Trigonal Y2AsSb from first principles

This crystal was modelled from Y2AsSb (P63/mmc) by rearranging the As and Sb atoms into a pattern of space group P-3m1.

How was it computed?
r2SCAN: meta-GGA DFT (VASP), gave the structure
PBEsol: plane-wave DFT (VASP), relaxed for itself
PET-MAD-S 1.6: machine-learned potential, relaxed for itself

Computing times, on virtual CPUs of a shared Intel Xeon server
Method | k-points | One run
r2SCAN (VASP) | 8×8×1 | not given
r2SCAN (GPAW) | 8×8×1 | 50 min on 8 CPUs
PBEsol (VASP) | 8×8×1 | not given
HSE06 (VASP) | 8×8×1 | not given
PET-MAD-S 1.6 | n/a | under 1 s on 1 CPU
One run is the wall time to compute the 16-atom cell from scratch, at fixed geometry with those k-points, plus any analysis of its bands, orbitals and charges, which differs between methods. HSE06 (VASP) takes its exact exchange from every second k-point along each axis.

The density of states is a broadened average over interpolated bands, and can be 20% or more from the value at the Fermi level itself.

What does the calculation predict?
Property | Method and value
Formation energy (eV/atom) | r2SCAN gives −1.544, PBEsol gives −1.312, PET-MAD-S 1.6 gives −1.543
Volume per atom (Å³) | r2SCAN gives 27.66, PBEsol gives 26.58, PET-MAD-S 1.6 gives 27.66
Bulk modulus (GPa) | PET-MAD-S 1.6 gives 66
Density of states within 0.4 eV of E_F (states/eV per atom) | r2SCAN gives 0.14, PBEsol gives 0.22

It has no band gap in r2SCAN, and the states at the Fermi level are mainly Y d. It has none in HSE06 either.

What is known of its stability?
At 0 K, PET-MAD-S 1.6 finds no imaginary vibration in a supercell of 64 atoms. In r2SCAN another ordering, of space group P63/mmc, lies 36 meV/atom lower.

Where are the atoms?
The crystal is trigonal (P-3m1). Its primitive cell in POSCAR format:
Y2AsSb
1.0
4.2224 0 0
-2.1112 3.6567 0
0 0 28.6617
As Sb Y
4 4 8
Direct
0 0 0
0 0 0.5
0.3333 0.6667 0.1189
0.6667 0.3333 0.8811
0 0 0.2447
0 0 0.7553
0.3333 0.6667 0.6242
0.6667 0.3333 0.3758
0.3333 0.6667 0.3089
0.3333 0.6667 0.8208
0.6667 0.3333 0.1792
0.6667 0.3333 0.6911
0.6667 0.3333 0.057
0.6667 0.3333 0.5566
0.3333 0.6667 0.4434
0.3333 0.6667 0.943